Relaxed structures: AgCu

In AgCu, one Cu atom in 16 was replaced by Zn, Cd or Ir. All runs used one cell of 32 atoms, in which the atoms and the lattice relaxed.

Zn substituting for Cu in AgCu (R-3m), 1 in 16, relaxed in r2SCAN (VASP):
{"group": "R-3m", "cell": {"a": 11.102, "c": 13.185}, "sites": [["Ag", "3b", 0, 0, 0.5], ["Ag", "9d", 0, 0.5, 0.5], ["Ag", "18g", 0, 0.2496, 0.5], ["Ag", "18h", 0.0837, 0.1674, 0.1669], ["Cu", "9e", 0, 0.5, 0], ["Cu", "18f", 0, 0.2538, 0], ["Cu", "18h", 0.083, 0.166, 0.6666], ["Zn", "3a", 0, 0, 0]]}

Zn substituting for Cu in AgCu (R-3m), 1 in 16, relaxed in PBEsol (VASP):
{"group": "R-3m", "cell": {"a": 11.004, "c": 13.072}, "sites": [["Ag", "3b", 0, 0, 0.5], ["Ag", "9d", 0, 0.5, 0.5], ["Ag", "18g", 0, 0.2497, 0.5], ["Ag", "18h", 0.0837, 0.1673, 0.1672], ["Cu", "9e", 0, 0.5, 0], ["Cu", "18f", 0, 0.2527, 0], ["Cu", "18h", 0.0832, 0.1665, 0.6665], ["Zn", "3a", 0, 0, 0]]}

Cd substituting for Cu in AgCu (R-3m), 1 in 16, relaxed in r2SCAN (VASP):
{"group": "R-3m", "cell": {"a": 11.126, "c": 13.307}, "sites": [["Ag", "3b", 0, 0, 0.5], ["Ag", "9d", 0, 0.5, 0.5], ["Ag", "18g", 0, 0.2491, 0.5], ["Ag", "18h", 0.0846, 0.1692, 0.1718], ["Cd", "3a", 0, 0, 0], ["Cu", "9e", 0, 0.5, 0], ["Cu", "18f", 0, 0.259, 0], ["Cu", "18h", 0.0833, 0.1666, 0.6653]]}

Cd substituting for Cu in AgCu (R-3m), 1 in 16, relaxed in PBEsol (VASP):
{"group": "R-3m", "cell": {"a": 11.026, "c": 13.181}, "sites": [["Ag", "3b", 0, 0, 0.5], ["Ag", "9d", 0, 0.5, 0.5], ["Ag", "18g", 0, 0.2492, 0.5], ["Ag", "18h", 0.0846, 0.1692, 0.1716], ["Cd", "3a", 0, 0, 0], ["Cu", "9e", 0, 0.5, 0], ["Cu", "18f", 0, 0.2577, 0], ["Cu", "18h", 0.0836, 0.1672, 0.6654]]}

Ir substituting for Cu in AgCu (R-3m), 1 in 16, relaxed in r2SCAN (VASP):
{"group": "R-3m", "cell": {"a": 11.079, "c": 13.221}, "sites": [["Ag", "3b", 0, 0, 0.5], ["Ag", "9d", 0, 0.5, 0.5], ["Ag", "18g", 0, 0.2507, 0.5], ["Ag", "18h", 0.0836, 0.1673, 0.1721], ["Cu", "9e", 0, 0.5, 0], ["Cu", "18f", 0, 0.2442, 0], ["Cu", "18h", 0.085, 0.1701, 0.665], ["Ir", "3a", 0, 0, 0]]}

Ir substituting for Cu in AgCu (R-3m), 1 in 16, relaxed in PBEsol (VASP):
{"group": "R-3m", "cell": {"a": 10.98, "c": 13.109}, "sites": [["Ag", "3b", 0, 0, 0.5], ["Ag", "9d", 0, 0.5, 0.5], ["Ag", "18g", 0, 0.2506, 0.5], ["Ag", "18h", 0.0836, 0.1673, 0.1717], ["Cu", "9e", 0, 0.5, 0], ["Cu", "18f", 0, 0.2448, 0], ["Cu", "18h", 0.0848, 0.1696, 0.6651], ["Ir", "3a", 0, 0, 0]]}
